Crystal record: TiMo2Zr6N3 (C2/m)

TiMo2Zr6N3 was built from HfZr2N (Immm) by replacing Hf by Mo, then replacing 33.3% of the Mo by Ti in an ordered pattern.

The geometry is from r2SCAN (500 eV cutoff) under symmetry constraints. Values from the hybrid HSE06 and PBEsol follow a separate relaxation.

Computing times, on virtual CPUs of a shared AMD EPYC server
Method | k-points | One run
r2SCAN | 7×7×4 | 2.1 min on 1 CPU
PBEsol | 7×7×4 | 77 s on 1 CPU
r2SCAN+D3(BJ)-ATM | 7×7×4 | 87 s on 1 CPU
HSE06 | 7×7×4 | 64 s on 8 CPUs
PBEsol+DMFT (w2dynamics) | 8×8×4 | not given
One run is the wall time to compute the 12-atom cell from scratch, at fixed geometry with those k-points, plus any analysis of its bands, orbitals and charges, which differs between methods. DMFT's k-points and times are for primitive cells, which can have fewer atoms, and one run covers its bands and all the iterations of its loop.

HSE06 tends to make a metal's bands too wide and its moments too large, so a GGA is often nearer to measurement. The density of states is a broadened average over interpolated bands, and can be 20% or more from the value at the Fermi level itself.

data_TiMo2Zr6N3
_symmetry_space_group_name_H-M 'C2/m'
_symmetry_Int_Tables_number 12
_cell_length_a 5.242
_cell_length_b 10.068
_cell_length_c 7.725
_cell_angle_alpha 90
_cell_angle_beta 98.71
_cell_angle_gamma 90
loop_
_atom_site_label
_atom_site_fract_x
_atom_site_fract_y
_atom_site_fract_z
N1 0.3264 0 0.1635
N2 0 0 0.5
Zr1 0.1824 0.1536 0.34
Zr2 0 0.3475 0
Ti1 0 0 0
Mo1 0.3264 0 0.6714

Formation energy (eV/atom): r2SCAN gives −0.853, HSE06 gives −0.818, PBEsol gives −0.863
Volume per atom (Å³): r2SCAN gives 16.79, HSE06 gives 16.60, PBEsol gives 16.31
Bulk modulus (GPa): PBEsol gives 161
Density of states within 0.4 eV of E_F (states/eV per atom): r2SCAN gives 0.66, HSE06 gives 0.51, PBEsol gives 0.69
Shear modulus (GPa): PBEsol gives 63
Debye temperature from elasticity (K): PBEsol gives 394

It has no band gap in r2SCAN, and the states at the Fermi level are mainly Zr d and Mo d. It has none in HSE06 either. Dynamical mean-field theory (PBEsol+DMFT in w2dynamics; U = 3.7 eV and J = 0.53 eV on Mo d; U = 4.6 eV and J = 0.57 eV on Ti d; a static U of 6 eV on N p) describes the paramagnet at 600 K. Such results depend on U and J, and some true Mott insulators stay metals. The paramagnet is a Fermi liquid. It has a mass enhancement of 1.1 and no large unscreened d moment.

At 0 K, r2SCAN finds no imaginary vibration at the zone centre. Its r2SCAN energy of mixing from MoZr2N and TiZr2N in the Immm structure is −19 meV/atom.